Tetragonal Hf5FeAg4 from first principles

This crystal was derived from Sc5NiAg4 (P4/mmm) by replacing Ni by Fe, then replacing Sc by Hf.

How was it computed?
PBEsol: plane-wave DFT (our DFT code), gave the structure
MACE-MPA-0: machine-learned potential, relaxed for itself
r2SCAN: meta-GGA DFT (VASP), at the PBEsol geometry

Computing times, on virtual CPUs of a shared AMD EPYC server
Method | k-points | One run
PBEsol (our DFT code) | 10×10×2 | 2.1 min on 1 CPU
r2SCAN (VASP) | 10×10×2 | not given
MS-B86bl (VASP) | 10×10×2 | not given
HSE06 (our DFT code) | 10×10×2 | 2.2 min on 16 CPUs
MACE-MPA-0 | n/a | under 1 s on 1 CPU
PBEsol+DMFT (w2dynamics) | 12×12×2 | not given
One run is the wall time to compute the 10-atom cell from scratch, at fixed geometry with those k-points, plus any analysis of its bands, orbitals and charges, which differs between methods. DMFT's k-points and times are for primitive cells, which can have fewer atoms, and one run covers its bands and all the iterations of its loop.

The density of states is a broadened average over interpolated bands, and can be 20% or more from the value at the Fermi level itself. Bulk Hf5FeAg4 was computed with parallel spins. At its relaxed geometry under PBEsol, one antiparallel start ends within 15 meV per magnetic atom, so the true order is left open.

Where are the atoms?
The crystal is tetragonal (P4/mmm). Its primitive cell in POSCAR format:
Hf5FeAg4
1.0
3.0564 0 0
0 3.0564 0
0 0 19.3589
Hf Fe Ag
5 1 4
Direct
0 0 0
0 0 0.2095
0 0 0.7905
0 0 0.4196
0 0 0.5804
0.5 0.5 0.5
0.5 0.5 0.1051
0.5 0.5 0.8949
0.5 0.5 0.3134
0.5 0.5 0.6866

What does the calculation predict?
Property | Method and value
Formation energy (eV/atom) | PBEsol gives −0.052, MACE-MPA-0 gives −0.023
Spin moment per atom (μB) | PBEsol gives 0.04, r2SCAN gives 0.15
Volume per atom (Å³) | PBEsol gives 18.08, MACE-MPA-0 gives 18.86
Bulk modulus (GPa) | MACE-MPA-0 gives 113
Density of states at E_F (states/eV per atom) | PBEsol gives 0.92, r2SCAN gives 0.82

It has no band gap in PBEsol. r2SCAN-L in the program VASP has no result, as it failed a test of convergence. Dynamical mean-field theory (PBEsol+DMFT in w2dynamics; U = 6.6 eV and J = 0.82 eV on Fe d) describes the paramagnet at 600 K. Such results depend on U and J. The paramagnet is a Fermi liquid. It has a mass enhancement of 1.2 and no large unscreened d moment.

What is known of its stability?
At 0 K, MACE-MPA-0 finds no imaginary vibration in a supercell of 40 atoms.